Relaxed structures: PtNi3Si5

In PtNi3Si5, one Ni atom in 12 (next to 1 Pt and 7 Si) was replaced by Co or Pd. All runs used one cell of 36 atoms, in which the atoms and the lattice relaxed.

Co substituting for Ni (next to 1 Pt and 7 Si) in PtNi3Si5 (P3m1), 1 in 12, relaxed in r2SCAN:
{"group": "P3m1", "cell": {"a": 7.486, "c": 9.874}, "sites": [["Co", "1a", 0, 0, 0.6883], ["Ni", "1b", "1/3", "2/3", 0.3043], ["Ni", "1c", "2/3", "1/3", 0], ["Ni", "3d", 0.0014, 0.5007, 0.6894], ["Ni", "3d", 0.167, 0.3341, 0.0007], ["Ni", "3d", 0.3328, 0.1664, 0.2999], ["Pt", "1a", 0, 0, 0.4349], ["Pt", "3d", 0.502, 0.0039, 0.4376], ["Si", "1a", 0, 0, 0.9154], ["Si", "1b", "1/3", "2/3", 0.0797], ["Si", "1b", "1/3", "2/3", 0.5691], ["Si", "1c", "2/3", "1/3", 0.2442], ["Si", "1c", "2/3", "1/3", 0.7623], ["Si", "3d", 0.0007, 0.5004, 0.917], ["Si", "3d", 0.1644, 0.3288, 0.7628], ["Si", "3d", 0.1673, 0.3345, 0.2437], ["Si", "3d", 0.3293, 0.1646, 0.5728], ["Si", "3d", 0.3329, 0.1664, 0.0768]]}

Co substituting for Ni (next to 1 Pt and 7 Si) in PtNi3Si5 (P3m1), 1 in 12, relaxed in PBEsol:
{"group": "P3m1", "cell": {"a": 7.487, "c": 9.836}, "sites": [["Co", "1a", 0, 0, 0.6878], ["Ni", "1b", "1/3", "2/3", 0.305], ["Ni", "1c", "2/3", "1/3", 0.0007], ["Ni", "3d", 0.0016, 0.5008, 0.6889], ["Ni", "3d", 0.1671, 0.3341, 0.0015], ["Ni", "3d", 0.3329, 0.1664, 0.3003], ["Pt", "1a", 0, 0, 0.4339], ["Pt", "3d", 0.502, 0.004, 0.4368], ["Si", "1a", 0, 0, 0.9159], ["Si", "1b", "1/3", "2/3", 0.0798], ["Si", "1b", "1/3", "2/3", 0.5671], ["Si", "1c", "2/3", "1/3", 0.2469], ["Si", "1c", "2/3", "1/3", 0.7613], ["Si", "3d", 0.0007, 0.5004, 0.9174], ["Si", "3d", 0.1644, 0.3288, 0.7621], ["Si", "3d", 0.1673, 0.3346, 0.2468], ["Si", "3d", 0.3292, 0.1646, 0.5702], ["Si", "3d", 0.3329, 0.1664, 0.0767]]}

Co substituting for Ni (next to 1 Pt and 7 Si) in PtNi3Si5 (P3m1), 1 in 12, relaxed in HSE06:
{"group": "P3m1", "cell": {"a": 7.477, "c": 9.837}, "sites": [["Co", "1a", 0, 0, 0.6897], ["Ni", "1b", "1/3", "2/3", 0.3053], ["Ni", "1c", "2/3", "1/3", 0.0002], ["Ni", "3d", 0.0022, 0.5011, 0.6901], ["Ni", "3d", 0.1673, 0.3345, 0.0016], ["Ni", "3d", 0.332, 0.166, 0.2971], ["Pt", "1a", 0, 0, 0.4342], ["Pt", "3d", 0.5037, 0.0074, 0.4371], ["Si", "1a", 0, 0, 0.9166], ["Si", "1b", "1/3", "2/3", 0.0795], ["Si", "1b", "1/3", "2/3", 0.5668], ["Si", "1c", "2/3", "1/3", 0.2477], ["Si", "1c", "2/3", "1/3", 0.7609], ["Si", "3d", 0.001, 0.5005, 0.9175], ["Si", "3d", 0.1641, 0.3282, 0.7621], ["Si", "3d", 0.1678, 0.3356, 0.247], ["Si", "3d", 0.3276, 0.1638, 0.573], ["Si", "3d", 0.3329, 0.1665, 0.0743]]}

Pd substituting for Ni (next to 1 Pt and 7 Si) in PtNi3Si5 (P3m1), 1 in 12, relaxed in r2SCAN:
{"group": "P3m1", "cell": {"a": 7.512, "c": 10.008}, "sites": [["Ni", "1b", "1/3", "2/3", 0.302], ["Ni", "1c", "2/3", "1/3", 0.9973], ["Ni", "3d", 0.1681, 0.3363, 0.0034], ["Ni", "3d", 0.3376, 0.1688, 0.2991], ["Ni", "3d", 0.5002, 0.0003, 0.6898], ["Pd", "1a", 0, 0, 0.693], ["Pt", "1a", 0, 0, 0.4302], ["Pt", "3d", 0.0045, 0.5023, 0.4386], ["Si", "1a", 0, 0, 0.9294], ["Si", "1b", "1/3", "2/3", 0.0827], ["Si", "1b", "1/3", "2/3", 0.5695], ["Si", "1c", "2/3", "1/3", 0.2371], ["Si", "1c", "2/3", "1/3", 0.7631], ["Si", "3d", 0.1666, 0.3332, 0.2448], ["Si", "3d", 0.174, 0.348, 0.7709], ["Si", "3d", 0.3347, 0.1674, 0.0787], ["Si", "3d", 0.3418, 0.1709, 0.5554], ["Si", "3d", 0.5006, 0.0013, 0.9179]]}

Pd substituting for Ni (next to 1 Pt and 7 Si) in PtNi3Si5 (P3m1), 1 in 12, relaxed in PBEsol:
{"group": "P3m1", "cell": {"a": 7.514, "c": 9.954}, "sites": [["Ni", "1b", "1/3", "2/3", 0.3026], ["Ni", "1c", "2/3", "1/3", 0.9978], ["Ni", "3d", 0.1681, 0.3363, 0.0039], ["Ni", "3d", 0.3372, 0.1686, 0.2995], ["Ni", "3d", 0.5002, 0.0004, 0.6888], ["Pd", "1a", 0, 0, 0.6924], ["Pt", "1a", 0, 0, 0.4294], ["Pt", "3d", 0.0035, 0.5018, 0.4372], ["Si", "1a", 0, 0, 0.9298], ["Si", "1b", "1/3", "2/3", 0.0822], ["Si", "1b", "1/3", "2/3", 0.567], ["Si", "1c", "2/3", "1/3", 0.2409], ["Si", "1c", "2/3", "1/3", 0.7615], ["Si", "3d", 0.1666, 0.3332, 0.2478], ["Si", "3d", 0.174, 0.3481, 0.7692], ["Si", "3d", 0.3347, 0.1674, 0.0784], ["Si", "3d", 0.3412, 0.1706, 0.5559], ["Si", "3d", 0.5006, 0.0012, 0.9182]]}

Pd substituting for Ni (next to 1 Pt and 7 Si) in PtNi3Si5 (P3m1), 1 in 12, relaxed in HSE06:
{"group": "P3m1", "cell": {"a": 7.499, "c": 9.985}, "sites": [["Ni", "1b", "1/3", "2/3", 0.2992], ["Ni", "1c", "2/3", "1/3", 0.9975], ["Ni", "3d", 0.1681, 0.3362, 0.0039], ["Ni", "3d", 0.3383, 0.1692, 0.2983], ["Ni", "3d", 0.5004, 0.0007, 0.6904], ["Pd", "1a", 0, 0, 0.6934], ["Pt", "1a", 0, 0, 0.4301], ["Pt", "3d", 0.0063, 0.5031, 0.4385], ["Si", "1a", 0, 0, 0.9296], ["Si", "1b", "1/3", "2/3", 0.0805], ["Si", "1b", "1/3", "2/3", 0.5699], ["Si", "1c", "2/3", "1/3", 0.2389], ["Si", "1c", "2/3", "1/3", 0.7625], ["Si", "3d", 0.1662, 0.3324, 0.2474], ["Si", "3d", 0.1741, 0.3482, 0.7704], ["Si", "3d", 0.3346, 0.1673, 0.0779], ["Si", "3d", 0.3419, 0.171, 0.5543], ["Si", "3d", 0.5007, 0.0014, 0.9184]]}
